Relaxed structures: Sn4GeTe5

A uniaxial stress strained Sn4GeTe5 along [001]. Positive strain is tensile. The atoms and the rest of the lattice relaxed, so that the only stress is the imposed one.

Sn4GeTe5 (I4/mmm), unstable to distortion according to a learned potential, relaxed in PBEsol (VASP):
{"group": "I4/mmm", "cell": {"a": 4.4, "c": 31.082}, "sites": [["Ge", "2a", 0, 0, 0], ["Sn", "4e", 0, 0, 0.1988], ["Sn", "4e", 0, 0, 0.4012], ["Te", "2b", 0, 0, 0.5], ["Te", "4e", 0, 0, 0.0962], ["Te", "4e", 0, 0, 0.2998]]}

Sn4GeTe5 (I4/mmm), unstable to distortion according to a learned potential, relaxed in MS0 (VASP):
{"group": "I4/mmm", "cell": {"a": 4.404, "c": 31.211}, "sites": [["Ge", "2a", 0, 0, 0], ["Sn", "4e", 0, 0, 0.1987], ["Sn", "4e", 0, 0, 0.4013], ["Te", "2b", 0, 0, 0.5], ["Te", "4e", 0, 0, 0.0961], ["Te", "4e", 0, 0, 0.2999]]}

Sn4GeTe5 (I4/mmm), -1.5% uniaxial strain along [001], relaxed in r2SCAN (VASP):
{"group": "I4/mmm", "cell": {"a": 4.459, "c": 31.008}, "sites": [["Ge", "2a", 0, 0, 0], ["Sn", "4e", 0, 0, 0.199], ["Sn", "4e", 0, 0, 0.4014], ["Te", "2b", 0, 0, 0.5], ["Te", "4e", 0, 0, 0.0963], ["Te", "4e", 0, 0, 0.2997]]}

Sn4GeTe5 (I4/mmm), -1.5% uniaxial strain along [001], relaxed in PBEsol (VASP):
{"group": "I4/mmm", "cell": {"a": 4.402, "c": 30.616}, "sites": [["Ge", "2a", 0, 0, 0], ["Sn", "4e", 0, 0, 0.1986], ["Sn", "4e", 0, 0, 0.401], ["Te", "2b", 0, 0, 0.5], ["Te", "4e", 0, 0, 0.0963], ["Te", "4e", 0, 0, 0.2997]]}

Sn4GeTe5 (I4/mmm), -1.5% uniaxial strain along [001], relaxed in MS0 (VASP):
{"group": "I4/mmm", "cell": {"a": 4.406, "c": 30.749}, "sites": [["Ge", "2a", 0, 0, 0], ["Sn", "4e", 0, 0, 0.1988], ["Sn", "4e", 0, 0, 0.401], ["Te", "2b", 0, 0, 0.5], ["Te", "4e", 0, 0, 0.0963], ["Te", "4e", 0, 0, 0.2998]]}

Sn4GeTe5 (I4/mmm), +1.5% uniaxial strain along [001], relaxed in r2SCAN (VASP):
{"group": "I4/mmm", "cell": {"a": 4.457, "c": 31.953}, "sites": [["Ge", "2a", 0, 0, 0], ["Sn", "4e", 0, 0, 0.2], ["Sn", "4e", 0, 0, 0.4022], ["Te", "2b", 0, 0, 0.5], ["Te", "4e", 0, 0, 0.0957], ["Te", "4e", 0, 0, 0.2995]]}

Sn4GeTe5 (I4/mmm), +1.5% uniaxial strain along [001], relaxed in PBEsol (VASP):
{"group": "I4/mmm", "cell": {"a": 4.399, "c": 31.548}, "sites": [["Ge", "2a", 0, 0, 0], ["Sn", "4e", 0, 0, 0.1992], ["Sn", "4e", 0, 0, 0.4015], ["Te", "2b", 0, 0, 0.5], ["Te", "4e", 0, 0, 0.096], ["Te", "4e", 0, 0, 0.2999]]}

Sn4GeTe5 (I4/mmm), +1.5% uniaxial strain along [001], relaxed in MS0 (VASP):
{"group": "I4/mmm", "cell": {"a": 4.402, "c": 31.685}, "sites": [["Ge", "2a", 0, 0, 0], ["Sn", "4e", 0, 0, 0.1988], ["Sn", "4e", 0, 0, 0.4016], ["Te", "2b", 0, 0, 0.5], ["Te", "4e", 0, 0, 0.096], ["Te", "4e", 0, 0, 0.2999]]}

Sn4GeTe5 (I4/mmm), +3% uniaxial strain along [001], relaxed in r2SCAN (VASP):
{"group": "I4/mmm", "cell": {"a": 4.456, "c": 32.425}, "sites": [["Ge", "2a", 0, 0, 0], ["Sn", "4e", 0, 0, 0.2015], ["Sn", "4e", 0, 0, 0.4034], ["Te", "2b", 0, 0, 0.5], ["Te", "4e", 0, 0, 0.0948], ["Te", "4e", 0, 0, 0.299]]}

Sn4GeTe5 (I4/mmm), +3% uniaxial strain along [001], relaxed in PBEsol (VASP):
{"group": "I4/mmm", "cell": {"a": 4.396, "c": 32.014}, "sites": [["Ge", "2a", 0, 0, 0], ["Sn", "4e", 0, 0, 0.1998], ["Sn", "4e", 0, 0, 0.4021], ["Te", "2b", 0, 0, 0.5], ["Te", "4e", 0, 0, 0.0958], ["Te", "4e", 0, 0, 0.2999]]}

Sn4GeTe5 (I4/mmm), +3% uniaxial strain along [001], relaxed in MS0 (VASP):
{"group": "I4/mmm", "cell": {"a": 4.401, "c": 32.154}, "sites": [["Ge", "2a", 0, 0, 0], ["Sn", "4e", 0, 0, 0.201], ["Sn", "4e", 0, 0, 0.4023], ["Te", "2b", 0, 0, 0.5], ["Te", "4e", 0, 0, 0.0957], ["Te", "4e", 0, 0, 0.2999]]}

Sn4GeTe5 (I4/mmm), +3% uniaxial strain along [001], other dimensions held, relaxed in r2SCAN (VASP):
{"group": "I4/mmm", "cell": {"a": 4.458, "c": 32.425}, "sites": [["Ge", "2a", 0, 0, 0], ["Sn", "4e", 0, 0, 0.2016], ["Sn", "4e", 0, 0, 0.4034], ["Te", "2b", 0, 0, 0.5], ["Te", "4e", 0, 0, 0.0948], ["Te", "4e", 0, 0, 0.299]]}

Sn4GeTe5 (I4/mmm), +3% uniaxial strain along [001], other dimensions held, relaxed in PBEsol (VASP):
{"group": "I4/mmm", "cell": {"a": 4.401, "c": 32.014}, "sites": [["Ge", "2a", 0, 0, 0], ["Sn", "4e", 0, 0, 0.1997], ["Sn", "4e", 0, 0, 0.402], ["Te", "2b", 0, 0, 0.5], ["Te", "4e", 0, 0, 0.0958], ["Te", "4e", 0, 0, 0.2998]]}

Sn4GeTe5 (I4/mmm), +3% uniaxial strain along [001], other dimensions held, relaxed in MS0 (VASP):
{"group": "I4/mmm", "cell": {"a": 4.404, "c": 32.154}, "sites": [["Ge", "2a", 0, 0, 0], ["Sn", "4e", 0, 0, 0.2009], ["Sn", "4e", 0, 0, 0.4022], ["Te", "2b", 0, 0, 0.5], ["Te", "4e", 0, 0, 0.0957], ["Te", "4e", 0, 0, 0.2999]]}
